Computed properties of Ru2Co5Cu5 (P3m1)

The starting structure is that of Co (P-3m1), with 5/12 of the Co replaced by Cu and 1/6 of the Co replaced by Ru in one ordered arrangement.

Method
We optimised the atoms and lattice with plane-wave r2SCAN in our DFT code, keeping the symmetry. For comparison we relaxed it with PBEsol (our DFT code).

Computing times, on virtual CPUs of a shared AMD EPYC server
Method | k-points | One run
r2SCAN (our DFT code) | 14×14×1 | 80 s on 2 CPUs
r2SCAN (VASP) | 14×14×1 | not given
PBEsol (our DFT code) | 14×14×1 | 1.8 min on 1 CPU
OFR2 (VASP) | 14×14×1 | not given
r2SCAN+rVV10 (our DFT code) | 14×14×1 | 2.3 min on 1 CPU
One run is the wall time to compute the 12-atom cell from scratch, at fixed geometry with those k-points, plus any analysis of its bands, orbitals and charges, which differs between methods.

r2SCAN tends to overstate a metal's moments. The density of states is a broadened average over interpolated bands, and can be 20% or more from the value at the Fermi level itself. Bulk Ru2Co5Cu5 was computed with parallel spins. At its relaxed geometry under PBEsol, the lower of two antiparallel starts ends within 15 meV per magnetic atom, so the true order is left open. That test may not hold for r2SCAN, which finds much larger moments. The k-mesh alone can make changes of about 3% in the density of states, so its trend here is hardly resolved.

Structure
data_Ru2Co5Cu5
_symmetry_space_group_name_H-M 'P3m1'
_symmetry_Int_Tables_number 156
_cell_length_a 2.559
_cell_length_b 2.559
_cell_length_c 24.747
_cell_angle_alpha 90
_cell_angle_beta 90
_cell_angle_gamma 120
loop_
_atom_site_label
_atom_site_fract_x
_atom_site_fract_y
_atom_site_fract_z
Co1 0.6667 0.3333 0.0394
Co2 0.6667 0.3333 0.2121
Co3 0.3333 0.6667 0.289
Co4 0.3333 0.6667 0.794
Co5 0.3333 0.6667 0.9624
Cu1 0.6667 0.3333 0.3727
Cu2 0.3333 0.6667 0.4556
Cu3 0.6667 0.3333 0.5384
Cu4 0.3333 0.6667 0.6213
Cu5 0.6667 0.3333 0.8782
Ru1 0.3333 0.6667 0.1258
Ru2 0.6667 0.3333 0.711

Stability
At 0 K, the machine-learned potential PET-OMat-S finds no imaginary vibration at the zone centre. In r2SCAN it is unstable against its elements.

Properties
Formation energy (eV/atom): r2SCAN gives 0.132, PBEsol gives 0.124
Density of states within 0.4 eV of E_F (states/eV per atom): r2SCAN gives 0.69, PBEsol gives 0.88

The hybrid HSE06 in our DFT code has no result, as its electronic state failed the program's own checks. The hybrid HSE12s in our DFT code has no result, as its electronic state failed the program's own checks.